HfNb2S6 (P-31m)

HfNb2S6 was derived from HfTe2 (P-3m1) by replacing 66.7% of the Hf by Nb in an ordered pattern, then replacing Te by S.

How was it computed?
Structure relaxed by r2SCAN+D3(BJ) in our DFT code. Relaxed separately: the hybrid HSE06+D3(BJ) (our DFT code).

Computing times, on virtual CPUs of a shared AMD EPYC server
Method | k-points | One run
r2SCAN+D3(BJ) (our DFT code) | 6×7×7 | 57 s on 1 CPU
r2SCAN (VASP) | 6×7×7 | not given
HSE06+D3(BJ) (our DFT code) | 6×7×7 | 68 s on 6 CPUs
PBEsol+DMFT (w2dynamics) | 6×6×6 | not given
One run is the wall time to compute the 9-atom cell from scratch, at fixed geometry with those k-points, plus any analysis of its bands, orbitals and charges, which differs between methods. DMFT's k-points and times are for primitive cells, which can have fewer atoms, and one run covers its bands and all the iterations of its loop.

The formation energy's elemental references include the S8 molecule. HSE06+D3(BJ) (our DFT code): In tests on layered crystals, this functional made a layer's own lattice about 1% too small, and put the layers about 3% too close. HSE06+D3(BJ) tends to make a metal's bands too wide and its moments too large, so a GGA is often nearer to measurement. The density of states is a broadened average over interpolated bands, and can be 20% or more from the value at the Fermi level itself.

Where are the atoms?
The crystal is trigonal (P-31m). Its primitive cell in JSON:
{"lattice_angstrom": [[0.0, 0.0, 5.8745], [0.0, 5.9697, 0.0], [-5.1699, -2.9848, 0.0]], "species": ["S", "S", "S", "S", "S", "S", "Nb", "Nb", "Hf"], "fractional": [[0.2561, 0.3283, 0.995], [0.2561, 0.6667, 0.6717], [0.2561, 0.005, 0.3333], [0.7439, 0.005, 0.6717], [0.7439, 0.3283, 0.3333], [0.7439, 0.6667, 0.995], [0.0, 0.0, 0.0], [0.0, 0.3333, 0.6667], [0.0, 0.6667, 0.3333]]}

What does the calculation predict?
Formation energy (eV/atom): r2SCAN+D3(BJ) gives −1.422, HSE06+D3(BJ) gives −1.385
Volume per atom (Å³): r2SCAN+D3(BJ) gives 20.14, HSE06+D3(BJ) gives 18.71
Bulk modulus (GPa): HSE06+D3(BJ) gives 56
Density of states at E_F (states/eV per atom): r2SCAN+D3(BJ) gives 0.54, HSE06+D3(BJ) gives 0.38

It has no band gap in r2SCAN+D3(BJ), and the states at the Fermi level are mainly Nb d and S p. It has none in HSE06+D3(BJ) either. Dynamical mean-field theory (PBEsol+DMFT in w2dynamics; U = 3 eV and J = 0.48 eV on Nb d; a static U of 3 eV on S p) describes the paramagnet at 600 K. Such results depend on U and J, and some true Mott insulators stay metals. The paramagnet is a Fermi liquid. It has a mass enhancement of 1.1 and no large unscreened d moment.

What is known of its stability?
At 0 K, r2SCAN+D3(BJ) finds no imaginary vibration at the zone centre.